Crystal record: NaLi3Mn2Br4Cl4 (Pm)

This crystal was modelled from Li2MnBr4 (Cmmm) by making a 2 + 2 superlattice of Br and Cl (100) planes, then replacing 25% of the Li by Na in an ordered pattern.

We optimised the atoms and lattice with plane-wave r2SCAN in our DFT code, keeping the symmetry. We then ran G0W0@r2SCAN (VASP) on the result.

Computing times, on virtual CPUs of a shared AMD EPYC server
Method | k-points | One run
r2SCAN (our DFT code) | 7×3×2 | 2.2 min on 1 CPU
SCAN (VASP) | 7×3×2 | not given
HSE06 (our DFT code) | 5×2×2 | 2.1 min on 2 CPUs
r2SCANh (VASP) | 4×2×1 | not given
G0W0@r2SCAN (VASP) | 4×2×1 | not given
evGW@r2SCAN (VASP) | 4×2×1 | not given
PBEsol+DMFT (w2dynamics) | 10×4×4 | not given
One run is the wall time to compute the 14-atom cell from scratch, at fixed geometry with those k-points, plus any analysis of its bands, orbitals and charges, which differs between methods. Semilocal runs correct the energies, forces and stresses of HSE06 (our DFT code) for a coarse k-mesh, and a single run's time leaves them out. DMFT's k-points and times are for primitive cells, which can have fewer atoms, and one run covers its bands and all the iterations of its loop.

The G0W0@r2SCAN gap is rough, as its basis and k-mesh aren't fully converged. The formation energy's elemental references include the Br2 molecule and antiferromagnetic fcc Mn. Bulk NaLi3Mn2Br4Cl4 was computed with parallel spins. At its relaxed geometry under PBEsol, the lower of two antiparallel starts ends within 15 meV per magnetic atom, so the true order is left open.

The crystal is monoclinic (Pm). Its primitive cell in POSCAR format:
NaLi3Mn2Br4Cl4
1.0
-3.8105 0 0
0 0.1612 -7.7286
0 -10.8807 0.2277
Na Li Mn Cl Br
1 3 2 4 4
Direct
0 0.7309 0.7442
0 0.2671 0.2524
0 0.7423 0.2495
0 0.2568 0.753
0.5 0.0066 0.492
0.5 0.4954 0.0082
0 0.7138 0.0107
0 0.7835 0.4851
0.5 0.5047 0.2408
0.5 0.4805 0.7729
0 0.2558 0.5
0 0.2508 0.0042
0.5 0.009 0.7374
0.5 0.0025 0.2499

At 0 K, PBEsol in our DFT code finds no imaginary vibration at the zone centre.

Method | Band gap (eV) | Formation energy (eV/atom) | Spin moment per atom (μB) | Volume per atom (Å³)
r2SCAN | 2.96 | −1.761 | 0.71 | 22.88
G0W0@r2SCAN | 5.71 | n/a | n/a | n/a

In r2SCAN the valence edge is mainly Br p and Mn d; the conduction edge is mainly Mn d. evGW@r2SCAN tends to overestimate gaps. The self-consistent evGW@r2SCAN in the program VASP gives a band gap of 6.64 eV. LDA in the program GPAW disagrees on the band gap, giving 1.41 eV. Dynamical mean-field theory (PBEsol+DMFT in w2dynamics; U = 6.8 eV and J = 0.76 eV on Mn d; a static U of 3 eV on Br p and 4 eV on Cl p) describes the paramagnet at 600 K. Such results depend on U and J, and a gap is typically 0.6 eV off. The paramagnet is an insulator, whose states are 33% Mn d just below the gap and 62% just above. It has a gap of about 4.9 eV and unscreened d moments of up to 4.9 μB.